Relaxed structures: Cd4HgS3Te2

In Cd4HgS3Te2, every Hg atom was replaced by Mg, Zn or Pb. Each began in the structure of Cd4HgS3Te2, and the atoms and the lattice relaxed within its symmetry.

Cd4HgS3Te2 (Cm), relaxed in r2SCAN (VASP):
{"group": "Cm", "cell": {"a": 14.443, "b": 4.364, "c": 10.642, "beta": 120.01}, "sites": [["Cd", "2a", 0.0854, 0.5, 0.3893], ["Cd", "2a", 0.2004, 0, 0.7706], ["Cd", "2a", 0.4238, 0, 0.6353], ["Cd", "2a", 0.4852, 0.5, 0.0018], ["Hg", "2a", 0.3052, 0.5, 0.204], ["S", "2a", 0.0002, 0, 0.2512], ["S", "2a", 0.1035, 0.5, 0.6422], ["S", "2a", 0.4007, 0, 0.8594], ["Te", "2a", 0.1912, 0, 0.0304], ["Te", "2a", 0.3045, 0.5, 0.4657]]}

Cd4HgS3Te2 (Cm), relaxed in PBEsol (VASP):
{"group": "Cm", "cell": {"a": 14.313, "b": 4.322, "c": 10.545, "beta": 119.92}, "sites": [["Cd", "2a", 0.0147, 0, 0.9985], ["Cd", "2a", 0.0767, 0.5, 0.365], ["Cd", "2a", 0.2999, 0.5, 0.229], ["Cd", "2a", 0.4142, 0, 0.6101], ["Hg", "2a", 0.1938, 0, 0.7961], ["S", "2a", 0.0995, 0.5, 0.1407], ["S", "2a", 0.3967, 0, 0.3576], ["S", "2a", 0.4997, 0.5, 0.7488], ["Te", "2a", 0.1958, 0, 0.5348], ["Te", "2a", 0.3089, 0.5, 0.9694]]}

Cd4MgS3Te2 (Cm), relaxed in PBEsol (VASP):
{"group": "Cm", "cell": {"a": 14.248, "b": 4.299, "c": 10.517, "beta": 119.87}, "sites": [["Cd", "2a", 0.0868, 0.5, 0.3919], ["Cd", "2a", 0.1987, 0, 0.7743], ["Cd", "2a", 0.4196, 0, 0.6326], ["Cd", "2a", 0.4866, 0.5, 0.0015], ["Mg", "2a", 0.3123, 0.5, 0.2019], ["S", "2a", 0.1018, 0.5, 0.6429], ["S", "2a", 0.3997, 0, 0.859], ["S", "2a", 0.4972, 0.5, 0.2504], ["Te", "2a", 0.1947, 0, 0.0377], ["Te", "2a", 0.3027, 0.5, 0.4578]]}

Cd4ZnS3Te2 (Cm), relaxed in PBEsol (VASP):
{"group": "Cm", "cell": {"a": 14.068, "b": 4.255, "c": 10.406, "beta": 119.65}, "sites": [["Cd", "2a", 0.0099, 0, 0.9956], ["Cd", "2a", 0.0831, 0.5, 0.3753], ["Cd", "2a", 0.2983, 0.5, 0.2184], ["Cd", "2a", 0.4174, 0, 0.6108], ["S", "2a", 0.0118, 0, 0.7524], ["S", "2a", 0.097, 0.5, 0.1422], ["S", "2a", 0.3958, 0, 0.354], ["Te", "2a", 0.201, 0, 0.5548], ["Te", "2a", 0.2955, 0.5, 0.9476], ["Zn", "2a", 0.1903, 0, 0.7988]]}

Cd4PbS3Te2 (Cm), unstable to distortion according to a learned potential, relaxed in PBEsol (VASP):
{"group": "Cm", "cell": {"a": 14.891, "b": 4.306, "c": 10.766, "beta": 120.52}, "sites": [["Cd", "2a", 0.0964, 0.5, 0.3983], ["Cd", "2a", 0.1958, 0, 0.7606], ["Cd", "2a", 0.4291, 0, 0.6498], ["Cd", "2a", 0.4771, 0.5, 0.9968], ["Pb", "2a", 0.3134, 0.5, 0.2039], ["S", "2a", 0.0226, 0, 0.2563], ["S", "2a", 0.097, 0.5, 0.6366], ["S", "2a", 0.3915, 0, 0.8592], ["Te", "2a", 0.1684, 0, 0.0023], ["Te", "2a", 0.3086, 0.5, 0.4861]]}

Cd4PbS3Te2 (Cm), held on the lattice of Cd4HgS3Te2, relaxed in r2SCAN (VASP):
{"group": "Cm", "cell": {"a": 14.444, "b": 4.364, "c": 10.642, "beta": 120.0}, "sites": [["Cd", "2a", 0.0955, 0.5, 0.3931], ["Cd", "2a", 0.1916, 0, 0.7503], ["Cd", "2a", 0.431, 0, 0.6576], ["Cd", "2a", 0.4747, 0.5, 0.9964], ["Pb", "2a", 0.3111, 0.5, 0.2031], ["S", "2a", 0.0241, 0, 0.2581], ["S", "2a", 0.0971, 0.5, 0.633], ["S", "2a", 0.3922, 0, 0.8664], ["Te", "2a", 0.1687, 0, 0.9983], ["Te", "2a", 0.3139, 0.5, 0.4936]]}

Cd4PbS3Te2 (Cm), held on the lattice of Cd4HgS3Te2, relaxed in PBEsol (VASP):
{"group": "Cm", "cell": {"a": 14.313, "b": 4.322, "c": 10.545, "beta": 119.92}, "sites": [["Cd", "2a", 0.0949, 0.5, 0.3933], ["Cd", "2a", 0.1924, 0, 0.7505], ["Cd", "2a", 0.4311, 0, 0.6572], ["Cd", "2a", 0.4746, 0.5, 0.9965], ["Pb", "2a", 0.311, 0.5, 0.2032], ["S", "2a", 0.024, 0, 0.2582], ["S", "2a", 0.0975, 0.5, 0.6337], ["S", "2a", 0.3928, 0, 0.8661], ["Te", "2a", 0.1684, 0, 0.9976], ["Te", "2a", 0.3134, 0.5, 0.4935]]}
